Relaxed structures: YAu2Ga2

Films of YAu2Ga2 with (100) faces were cut to different thicknesses. Each has the bulk's composition, and bare surfaces. The in-plane lattice was held at the bulk's, and all atoms relaxed.

The (100) surface of YAu2Ga2 (P4/nmm), 4.3 Å film, relaxed in r2SCAN:
10
Lattice="4.2872 0 0 0 10.6443 0 0 0 15.1268" pbc="T T F"
Ga 2.144 5.683 5.93
Au 0 4.337 6.316
Ga 0 1.731 6.38
Au 2.144 0.586 6.954
Y 0 7.433 7.045
Y 2.144 3.212 8.082
Au 0 10.059 8.173
Ga 2.144 8.913 8.746
Au 2.144 6.307 8.811
Ga 0 4.961 9.197

The (100) surface of YAu2Ga2 (P4/nmm), 4.3 Å film, relaxed in PBEsol:
10
Lattice="4.252 0 0 0 10.6184 0 0 0 15.1268" pbc="T T F"
Ga 2.126 5.687 6.088
Ga 0 1.657 6.246
Au 0 4.27 6.33
Au 2.126 0.473 6.843
Y 0 7.548 7.138
Y 2.126 3.07 7.989
Au 0 10.146 8.284
Au 2.126 6.348 8.797
Ga 2.126 8.961 8.881
Ga 0 4.932 9.039

The (100) surface of YAu2Ga2 (P4/nmm), 6.4 Å film, relaxed in r2SCAN:
15
Lattice="4.2872 0 0 0 10.6443 0 0 0 17.2537" pbc="T T F"
Au 2.144 10.301 5.924
Ga 0 1.109 6.075
Ga 2.144 5.275 6.69
Au 0 3.597 6.804
Y 0 8.392 6.784
Au 0 0.368 8.627
Y 2.144 2.437 8.627
Ga 0 5.522 8.627
Au 2.144 7.122 8.627
Ga 2.144 9.717 8.627
Au 0 3.597 10.45
Y 0 8.392 10.47
Ga 2.144 5.275 10.564
Ga 0 1.109 11.179
Au 2.144 10.301 11.329

The (100) surface of YAu2Ga2 (P4/nmm), 6.4 Å film, relaxed in PBEsol:
15
Lattice="4.252 0 0 0 10.6184 0 0 0 17.2537" pbc="T T F"
Au 2.126 10.301 6.012
Ga 0 1.126 6.075
Ga 2.126 5.241 6.705
Au 0 3.587 6.84
Y 0 8.366 6.799
Au 0 0.365 8.627
Y 2.126 2.412 8.627
Ga 0 5.528 8.627
Au 2.126 7.099 8.627
Ga 2.126 9.663 8.627
Au 0 3.587 10.414
Ga 2.126 5.241 10.549
Y 0 8.366 10.454
Ga 0 1.126 11.178
Au 2.126 10.301 11.241

The (100) surface of YAu2Ga2 (P4/nmm), 8.5 Å film, relaxed in r2SCAN:
20
Lattice="4.2872 0 0 0 10.6443 0 0 0 19.3805" pbc="T T F"
Au 2.144 9.916 5.646
Ga 0 0.688 6.071
Y 0 8.022 6.553
Ga 2.144 4.615 6.707
Au 0 3.03 7.119
Au 2.144 6.756 8.211
Ga 2.144 9.427 8.271
Au 0 0.192 8.639
Ga 0 5.173 8.717
Y 2.144 2.464 9.137
Y 0 8.18 10.243
Ga 2.144 5.471 10.664
Au 2.144 10.452 10.741
Ga 0 1.217 11.11
Au 0 3.888 11.169
Au 2.144 7.614 12.262
Ga 0 6.03 12.674
Y 2.144 2.622 12.827
Ga 2.144 9.956 13.309
Au 0 0.728 13.735

The (100) surface of YAu2Ga2 (P4/nmm), 8.5 Å film, relaxed in PBEsol:
20
Lattice="4.252 0 0 0 10.6184 0 0 0 19.3805" pbc="T T F"
Au 2.126 9.86 5.648
Ga 0 0.653 6.085
Y 0 7.996 6.563
Ga 2.126 4.56 6.761
Au 0 2.968 7.173
Au 2.126 6.741 8.202
Ga 2.126 9.411 8.252
Au 0 0.211 8.654
Ga 0 5.144 8.722
Y 2.126 2.46 9.189
Y 0 8.158 10.191
Ga 2.126 5.475 10.658
Au 2.126 10.407 10.726
Ga 0 1.208 11.128
Au 0 3.878 11.179
Au 2.126 7.651 12.207
Ga 0 6.058 12.619
Y 2.126 2.622 12.818
Ga 2.126 9.966 13.296
Au 0 0.759 13.733

The (100) surface of YAu2Ga2 (P4/nmm), 10.6 Å film, relaxed in r2SCAN:
25
Lattice="4.2872 0 0 0 10.6443 0 0 0 21.5073" pbc="T T F"
Au 2.144 10.206 6.052
Ga 0 1.016 6.259
Ga 2.144 5.259 6.322
Au 0 3.573 6.641
Y 0 8.156 6.699
Ga 0 5.411 8.505
Au 2.144 6.883 8.483
Ga 2.144 9.4 8.578
Au 0 0.131 8.73
Y 2.144 2.706 8.663
Au 2.144 0.154 10.754
Ga 0 1.666 10.754
Au 0 4.138 10.754
Ga 2.144 5.568 10.754
Y 0 8.078 10.754
Au 0 0.131 12.778
Y 2.144 2.706 12.845
Ga 2.144 9.4 12.93
Ga 0 5.411 13.003
Au 2.144 6.883 13.025
Y 0 8.156 14.808
Au 0 3.573 14.867
Ga 0 1.016 15.248
Ga 2.144 5.259 15.186
Au 2.144 10.206 15.455

The (100) surface of YAu2Ga2 (P4/nmm), 10.6 Å film, relaxed in PBEsol:
25
Lattice="4.252 0 0 0 10.6184 0 0 0 21.5073" pbc="T T F"
Ga 0 1.081 6.25
Ga 2.126 5.243 6.337
Au 2.126 10.261 6.263
Au 0 3.609 6.63
Y 0 8.152 6.775
Ga 0 5.373 8.53
Au 2.126 6.833 8.493
Y 2.126 2.66 8.645
Au 0 0.134 8.704
Ga 2.126 9.32 8.679
Au 2.126 0.169 10.754
Ga 0 1.639 10.754
Au 0 4.09 10.754
Ga 2.126 5.522 10.754
Y 0 8.034 10.754
Au 0 0.134 12.803
Ga 2.126 9.32 12.829
Y 2.126 2.66 12.863
Ga 0 5.373 12.978
Au 2.126 6.833 13.014
Y 0 8.152 14.732
Au 0 3.609 14.878
Ga 2.126 5.243 15.171
Au 2.126 10.261 15.244
Ga 0 1.081 15.257
